Relaxed structures from a DFT study of interstitial H in SiO2 (P3221)

They can include metastable forms and reference structures, such as a clean host or a free molecule. Learned potentials proposed many of the starting structures, and made any amorphous part.

A periodic cell (HO48Si24, net moment 1 μB), relaxed in DD-RSH-CAM:
73
Lattice="-4.9196 -8.521 0 -9.8392 0 0 0 0 -10.8317" pbc="T T T"
Si -1.186 -2.055 -10.816
O -12.069 -6.082 -10.088
O -7.167 -6.007 -10.15
O -9.616 -1.827 -10.116
O -4.677 -1.767 -10.14
H -13.025 -8.507 -9.911
O -4.713 -6.699 -9.758
O -7.139 -2.463 -9.767
O -9.603 -6.77 -9.728
O -2.232 -2.5 -9.703
Si -10.989 -6.506 -8.996
Si -6.113 -6.461 -9.047
Si -8.529 -2.239 -9.028
Si -3.641 -2.223 -9.02
O -6.59 -7.81 -8.35
O -8.974 -3.586 -8.312
O -4.141 -3.557 -8.315
O -11.423 -7.838 -8.24
O -10.844 -5.336 -7.93
O -5.992 -5.328 -7.934
O -8.385 -1.105 -7.913
O -3.501 -1.076 -7.924
Si -7.493 -8.505 -7.235
Si -9.921 -4.252 -7.221
Si -5.068 -4.248 -7.222
Si -7.487 -0.003 -7.191
O -13.356 -7.42 -6.552
O -8.407 -7.42 -6.517
O -10.848 -3.152 -6.539
O -5.982 -3.155 -6.516
O -9.016 -4.935 -6.103
O -4.161 -4.95 -6.118
O -1.639 -0.671 -6.142
O -6.624 -0.689 -6.044
Si -8.547 -6.285 -5.407
Si -3.654 -6.292 -5.434
Si -6.114 -2.042 -5.384
Si -1.162 -2.014 -5.436
O -12.082 -6.027 -4.752
O -7.15 -6.046 -4.686
O -9.603 -1.763 -4.72
O -4.702 -1.787 -4.7
O -4.692 -6.775 -4.327
O -9.62 -6.731 -4.32
O -7.158 -2.523 -4.28
O -2.228 -2.469 -4.343
Si -11.035 -6.486 -3.641
Si -6.082 -6.512 -3.6
Si -8.571 -2.241 -3.604
Si -3.623 -2.235 -3.618
O -11.524 -7.84 -2.969
O -6.558 -7.857 -2.897
O -9.086 -3.577 -2.913
O -4.087 -3.589 -2.927
O -10.922 -5.359 -2.52
O -5.916 -5.377 -2.498
O -8.431 -1.104 -2.497
O -3.486 -1.104 -2.505
Si -10.001 -4.274 -1.812
Si -4.993 -4.277 -1.813
Si -7.487 -0.008 -1.839
Si -2.568 -0.016 -1.796
O -13.311 -7.429 -1.122
O -8.41 -7.44 -1.108
O -10.918 -3.189 -1.098
O -5.92 -3.197 -1.104
O -6.519 -0.701 -0.78
O -9.08 -4.969 -0.716
O -4.047 -4.943 -0.722
O -1.662 -0.705 -0.68
Si -13.454 -6.296 -0.005
Si -8.568 -6.298 -0.01
Si -6.068 -2.031 -0.032

A periodic cell (HO48Si24, charge -1), relaxed in DD-RSH-CAM:
73
Lattice="-4.9196 -8.521 0 -9.8392 0 0 0 0 -10.8317" pbc="T T T"
Si -1.203 -2.056 -10.813
Si -13.329 -6.654 -10.701
O -7.16 -5.994 -10.173
H -12.936 -8.007 -10.114
O -11.968 -5.945 -10.088
O -9.637 -1.803 -10.124
O -4.684 -1.71 -10.136
O -7.144 -2.409 -9.806
O -9.55 -6.788 -9.711
O -2.251 -2.463 -9.688
O -4.731 -6.622 -9.629
Si -8.517 -2.16 -9.056
Si -10.947 -6.47 -9.006
Si -6.142 -6.425 -9.023
Si -3.668 -2.203 -9.015
O -6.659 -7.778 -8.336
O -8.947 -3.498 -8.3
O -4.18 -3.542 -8.327
O -11.341 -7.789 -8.195
O -10.752 -5.321 -7.912
O -6.091 -5.29 -7.889
O -3.54 -1.071 -7.897
O -8.361 -1.033 -7.945
Si -12.365 -8.486 -7.206
Si -7.539 -8.483 -7.224
Si -9.877 -4.205 -7.222
Si -5.101 -4.239 -7.232
O -13.313 -7.393 -6.548
O -8.436 -7.392 -6.491
O -10.861 -3.145 -6.549
O -5.989 -3.128 -6.528
O -8.959 -4.866 -6.095
O -4.182 -4.94 -6.132
O -1.695 -0.671 -6.132
O -6.625 -0.688 -6.037
Si -3.659 -6.273 -5.438
Si -8.539 -6.235 -5.401
Si -6.161 -2.057 -5.371
Si -1.228 -2.024 -5.438
O -12.109 -5.976 -4.722
O -7.149 -6.031 -4.661
O -9.684 -1.771 -4.704
O -4.788 -1.875 -4.594
O -4.708 -6.789 -4.361
O -2.303 -2.509 -4.368
O -9.636 -6.663 -4.339
O -7.255 -2.587 -4.346
Si -11.057 -6.507 -3.646
Si -6.07 -6.516 -3.587
Si -8.636 -2.288 -3.623
Si -3.661 -2.311 -3.554
O -11.475 -7.944 -3.11
O -6.572 -7.876 -2.923
O -9.166 -3.619 -2.934
O -4.017 -3.656 -2.798
O -10.943 -5.435 -2.471
O -5.884 -5.401 -2.481
O -8.437 -1.16 -2.534
O -3.489 -1.129 -2.497
Si -7.462 -0.044 -1.937
Si -10.044 -4.313 -1.794
Si -2.573 -0.027 -1.81
Si -4.885 -4.434 -1.674
O -13.241 -7.372 -1.375
O -8.409 -7.442 -1.128
O -10.935 -3.206 -1.08
O -5.821 -3.316 -0.999
O -6.47 -0.788 -0.926
O -9.082 -4.975 -0.716
O -1.665 -0.712 -0.697
O -4.019 -5.192 -0.627
Si -6.042 -2.054 -0.068
Si -8.555 -6.305 -0.018
